Computed properties of Zr4IrCu (Cmmm)

This crystal was built from Ti4RhCu (Cmmm) by replacing Ti by Zr, then replacing Rh by Ir.

We optimised the atoms and lattice with plane-wave r2SCAN in our DFT code, keeping the symmetry. For comparison we relaxed it with the hybrid HSE06 (our DFT code), PBEsol (our DFT code) and the machine-learned potential MACE-MPA-0.

Computing times, on virtual CPUs of a shared AMD EPYC server
Method | k-points | One run
r2SCAN (our DFT code) | 9×9×8 | 70 s on 1 CPU
PBEsol (our DFT code) | 9×9×8 | 51 s on 1 CPU
rMS-RPBEl (VASP) | 9×9×8 | not given
r2SCAN+rVV10 (our DFT code) | 9×9×8 | 53 s on 1 CPU
HSE06 (our DFT code) | 7×7×7 | 48 s on 6 CPUs
HISS (our DFT code) | 7×7×7 | 56 s on 6 CPUs
MACE-MPA-0 | n/a | under 1 s on 1 CPU
One run is the wall time to compute the 6-atom cell from scratch, at fixed geometry with those k-points, plus any analysis of its bands, orbitals and charges, which differs between methods.

HSE06 tends to make a metal's bands too wide and its moments too large, so a GGA is often nearer to measurement. The density of states is a broadened average over interpolated bands, and can be 20% or more from the value at the Fermi level itself.

The crystal is orthorhombic (Cmmm). Its primitive cell in POSCAR format:
Zr4IrCu
1.0
2.3311 -5.3581 0
2.3311 5.3581 0
0 0 4.64
Zr Cu Ir
4 1 1
Direct
0.6533 0.3467 0
0.3467 0.6533 0
0.847 0.153 0.5
0.153 0.847 0.5
0.5 0.5 0.5
0 0 0

Property | r2SCAN | HSE06 | PBEsol | MACE-MPA-0
Formation energy (eV/atom) | −0.430 | −0.444 | −0.396 | −0.387
Volume per atom (Å³) | 19.32 | 19.25 | 18.76 | 19.47
Bulk modulus (GPa) | n/a | 139 | 143 | 143
Density of states at E_F (states/eV per atom) | 0.50 | 0.43 | 0.52 | n/a
Shear modulus (GPa) | n/a | 62 | 58 | 51
Debye temperature from elasticity (K) | n/a | 328 | 315 | 298
Highest phonon at Γ (cm⁻¹) | 231 | 237 | 230 | 198

It has no band gap in r2SCAN, and the states at the Fermi level are mainly Zr d. It has none in HSE06 or HISS either.

At 0 K, r2SCAN finds no imaginary vibration at the zone centre.